Tetragonal RuNiCo3 from first principles

This crystal was built from RuNiAl3 (I4mm; itself made from Ru2Al3 by substitution) by replacing Al by Co.

We optimised the atoms and lattice with plane-wave PBE in VASP, keeping the symmetry. For comparison we relaxed it with the machine-learned potential PET-OMat-S.

Computing times, on virtual CPUs of a shared server
Method | k-points | One run
PBE (VASP) | 11×11×11 | 3.4 min on 2 CPUs
PET-OMat-S | n/a | under 1 s on 1 CPU
One run is the wall time to compute the 5-atom cell from scratch, at fixed geometry with those k-points, plus any analysis of its bands, orbitals and charges, which differs between methods.

A machine-learned potential finds that this structure, once disturbed, distorts and gains at least 120 meV per atom. The plasma energy is the unscreened one, from the bands' slopes on the Fermi surface, which was sampled on a fine grid of its own, and not on the k-mesh. It is not the plasmon's energy, which is shifted by transitions between bands. Among metals that have been measured, Drude fits to optical data mostly come within 10% of such values for simple and noble metals. They are up to about 40% lower for transition metals and their compounds, and lower still for strongly correlated ones. The mean over directions is a root mean square. Bulk RuNiCo3 was computed with parallel spins. At its relaxed geometry under PBE, the lower of two antiparallel starts ends within 15 meV per magnetic atom, so the true order is left open.

{"space_group": "I4mm (No. 107)", "abc_angstrom": [2.947, 2.947, 13.494], "angles": [90, 90, 90], "sites": [["Co", "2a", 0, 0, 0.992], ["Co", "2a", 0, 0, 0.2102], ["Co", "2a", 0, 0, 0.8038], ["Ni", "2a", 0, 0, 0.3965], ["Ru", "2a", 0, 0, 0.5976]]}

At 0 K, PET-OMat-S finds it unstable against strain. In PBE it is unstable against its elements.

Method | Formation energy (eV/atom) | Spin moment per atom (μB) | Volume per atom (Å³) | Drude plasma energy (mean over directions), in eV
PBE | 0.197 | 1.33 | 11.72 | 4.47
PET-OMat-S | 0.194 | n/a | 11.62 | n/a

It has no band gap in PBE, and the states at the Fermi level are mainly Co d and Ru d. In Quantum ESPRESSO, PBE gives a spin moment per atom of 1.45 μB.